Crystal record: Ru3Ga (I4/mmm)

Ru3Ga was built from Mn3Ga (I4/mmm) by replacing Mn by Ru.

Method
PBEsol: plane-wave DFT (GPAW), gave the structure
PET-OMat-S: machine-learned potential, relaxed for itself

Computing times, on virtual CPUs of a shared Intel Xeon server
Method | k-points | One run
PBEsol (GPAW) | 14×14×14 | 1.8 min on 4 CPUs
r2SCAN (VASP) | 14×14×14 | not given
PET-OMat-S | n/a | under 1 s on 1 CPU
One run is the wall time to compute the 4-atom cell from scratch, at fixed geometry with those k-points, plus any analysis of its bands, orbitals and charges, which differs between methods.

The Fermi velocity is from interpolated bands, which at times puts it 10 to 20% too low. The density of states is a broadened average over interpolated bands, and can be 20% or more from the value at the Fermi level itself.

Properties
Property | PBEsol | PET-OMat-S
Formation energy (eV/atom) | 0.006 | 0.023
Volume per atom (Å³) | 13.50 | 13.99
Bulk modulus (GPa) | n/a | 235
Density of states at E_F (states/eV per atom) | 1.18 | n/a
Mean Fermi velocity (10⁵ m/s) | 3.5 | n/a

It has no band gap in PBEsol, and the states at the Fermi level are mainly Ru d.

Stability
At 0 K, PET-OMat-S finds it unstable, with imaginary vibration in a supercell of 32 atoms (down to 41i cm⁻¹).

Structure
The crystal is tetragonal (I4/mmm). Its primitive cell in POSCAR format:
Ru3Ga
1.0
-1.853 1.853 3.9326
1.853 -1.853 3.9326
1.853 1.853 -3.9326
Ru Ga
3 1
Direct
0.75 0.25 0.5
0.25 0.75 0.5
0.5 0.5 0
0 0 0